Computed properties of NiTiO2Br2 (Pmm2)

The starting structure is that of CrOCl (Pmmn), with Cr replaced by equal parts of Ni and Ti and Cl replaced by Br in one ordered arrangement.

rev-vdW-DF2: plane-wave DFT (VASP), gave the structure
LDA+U: local-orbital DFT (SIESTA; U = 5 eV on Ni 3d, U = 3.5 eV on Ti 3d), relaxed for itself

Computing times, on virtual CPUs of a shared server
Method | k-points | One run
rev-vdW-DF2 (VASP) | 7×7×3 | not given
LDA+U (SIESTA) | 7×7×3 | 2.8 min on 2 CPUs
One run is the wall time to compute the 6-atom cell from scratch, at fixed geometry with those k-points, plus any analysis of its bands, orbitals and charges, which differs between methods.

The formation energy's elemental references include the Br2 molecule. The spins were started parallel, and another order may lie lower.

The crystal is orthorhombic (Pmm2). Its primitive cell in extended XYZ format, in Å:
6
Lattice="3.3766 0 0 0 3.8482 0 0 0 8.1694" pbc="T T T"
O 1.688 0 7.636
O 0 1.924 0.308
Ti 1.688 1.924 7.462
Ni 0 0 0.95
Br 0 1.924 5.488
Br 1.688 0 2.665

Ti has 2 Br at 2.60 and 4 O at 1.93 to 1.97 Å; Ni has 2 Br at 2.41 and 4 O at 2.03 to 2.25 Å.

Property | rev-vdW-DF2 | LDA+U
Band gap (eV) | 0.16 | 0.70
Formation energy (eV/atom) | −1.744 | n/a
Spin moment per atom (μB) | 0.33 | 0.33
Volume per atom (Å³) | 17.69 | 17.04

The rev-vdW-DF2 gap is so narrow that the bands may be crossed or inverted.